Relaxed structures: K2Te

In K2Te, every K atom was replaced by Na or Rb. Each began in the structure of K2Te, and the atoms and the lattice relaxed within its symmetry.

K2Te (Fm-3m), relaxed in PBEsol+D3(BJ) (GPAW):
{"group": "Fm-3m", "cell": {"a": 7.899}, "sites": [["K", "8c", 0.25, 0.25, 0.25], ["Te", "4a", 0, 0, 0]]}

Na2Te (Fm-3m), relaxed in PBEsol+D3(BJ) (GPAW):
{"group": "Fm-3m", "cell": {"a": 7.093}, "sites": [["Na", "8c", 0.25, 0.25, 0.25], ["Te", "4a", 0, 0, 0]]}

Na2Te (Fm-3m), relaxed in PBE (CP2K):
{"group": "Fm-3m", "cell": {"a": 7.373}, "sites": [["Na", "8c", 0.25, 0.25, 0.25], ["Te", "4a", 0, 0, 0]]}

Rb2Te (Fm-3m), relaxed in PBEsol+D3(BJ) (GPAW):
{"group": "Fm-3m", "cell": {"a": 8.256}, "sites": [["Rb", "8c", 0.25, 0.25, 0.25], ["Te", "4a", 0, 0, 0]]}

Rb2Te (Fm-3m), relaxed in PBE (CP2K):
{"group": "Fm-3m", "cell": {"a": 8.639}, "sites": [["Rb", "8c", 0.25, 0.25, 0.25], ["Te", "4a", 0, 0, 0]]}

Rb2Te (Fm-3m), held on the lattice of K2Te, relaxed in PBEsol (Quantum ESPRESSO):
{"group": "Fm-3m", "cell": {"a": 8.063}, "sites": [["Rb", "8c", 0.25, 0.25, 0.25], ["Te", "4a", 0, 0, 0]]}

Rb2Te (Fm-3m), held on the lattice of K2Te, relaxed in PBEsol+D3(BJ) (GPAW):
{"group": "Fm-3m", "cell": {"a": 7.899}, "sites": [["Rb", "8c", 0.25, 0.25, 0.25], ["Te", "4a", 0, 0, 0]]}

Rb2Te (Fm-3m), held on the lattice of K2Te, relaxed in PBE (CP2K):
{"group": "Fm-3m", "cell": {"a": 8.249}, "sites": [["Rb", "8c", 0.25, 0.25, 0.25], ["Te", "4a", 0, 0, 0]]}
